Relaxed structures: ScTaMo4

In ScTaMo4, one Sc atom in 4 was replaced by Zr or Hf. All runs used one cell of 24 atoms, in which the atoms and the lattice relaxed.

Zr substituting for Sc in ScTaMo4 (F-43m), 1 in 4, relaxed in PBE (VASP):
{"group": "P-43m", "cell": {"a": 7.507}, "sites": [["Mo", "4e", 0.3752, 0.3752, 0.6248], ["Mo", "12i", 0.1251, 0.1251, 0.6243], ["Sc", "3c", 0, 0.5, 0.5], ["Ta", "4e", 0.2504, 0.2504, 0.2504], ["Zr", "1a", 0, 0, 0]]}

Hf substituting for Sc in ScTaMo4 (F-43m), 1 in 4, relaxed in PBE (VASP):
{"group": "P-43m", "cell": {"a": 7.501}, "sites": [["Hf", "1a", 0, 0, 0], ["Mo", "4e", 0.375, 0.375, 0.625], ["Mo", "12i", 0.1249, 0.1249, 0.6248], ["Sc", "3c", 0, 0.5, 0.5], ["Ta", "4e", 0.25, 0.25, 0.25]]}
